Relaxed structures: Fe2CoNi

Shear strain was applied to Fe2CoNi between [001] and [100]. The strain is the decrease of the right angle between them, in hundredths of a radian. Only the atoms relaxed in the strained cells.

Fe2CoNi (P4/mmm), spin-polarized, unstable to distortion according to a learned potential, relaxed in PBEsol (VASP):
{"group": "P4/mmm", "cell": {"a": 2.885, "c": 15.832}, "sites": [["Co", "1d", 0.5, 0.5, 0.5], ["Co", "2h", 0.5, 0.5, 0.3294], ["Fe", "2g", 0, 0, 0.0816], ["Fe", "2g", 0, 0, 0.2464], ["Fe", "2g", 0, 0, 0.4148], ["Ni", "1c", 0.5, 0.5, 0], ["Ni", "2h", 0.5, 0.5, 0.1631]]}

Fe2CoNi (P4/mmm), +1.5% shear strain between [001] and [100], spin-polarized, relaxed in PBEsol (VASP):
{"group": "P2/m", "cell": {"a": 2.885, "b": 2.885, "c": 15.832, "beta": 90.86}, "sites": [["Co", "1h", 0.5, 0.5, 0.5], ["Co", "2n", 0.4998, 0.5, 0.3294], ["Fe", "2m", 0, 0, 0.5852], ["Fe", "2m", 0, 0, 0.2464], ["Fe", "2m", 0, 0, 0.9184], ["Ni", "1e", 0.5, 0.5, 0], ["Ni", "2n", 0.4995, 0.5, 0.1631]]}

Fe2CoNi (P4/mmm), +3% shear strain between [001] and [100], spin-polarized, relaxed in PBEsol (VASP):
{"group": "P2/m", "cell": {"a": 2.885, "b": 2.885, "c": 15.834, "beta": 91.72}, "sites": [["Co", "1h", 0.5, 0.5, 0.5], ["Co", "2n", 0.4993, 0.5, 0.3294], ["Fe", "2m", 0.0001, 0, 0.5852], ["Fe", "2m", 0.0001, 0, 0.7536], ["Fe", "2m", 0.0002, 0, 0.9184], ["Ni", "1e", 0.5, 0.5, 0], ["Ni", "2n", 0.4987, 0.5, 0.1631]]}

Fe2CoNi (P4/mmm), +4.5% shear strain between [001] and [100], spin-polarized, relaxed in PBEsol (VASP):
{"group": "P2/m", "cell": {"a": 2.885, "b": 2.885, "c": 15.836, "beta": 92.58}, "sites": [["Co", "1h", 0.5, 0.5, 0.5], ["Co", "2n", 0.4989, 0.5, 0.3294], ["Fe", "2m", 0.0002, 0, 0.5852], ["Fe", "2m", 0.0002, 0, 0.7535], ["Fe", "2m", 0.0003, 0, 0.9184], ["Ni", "1e", 0.5, 0.5, 0], ["Ni", "2n", 0.4981, 0.5, 0.1632]]}
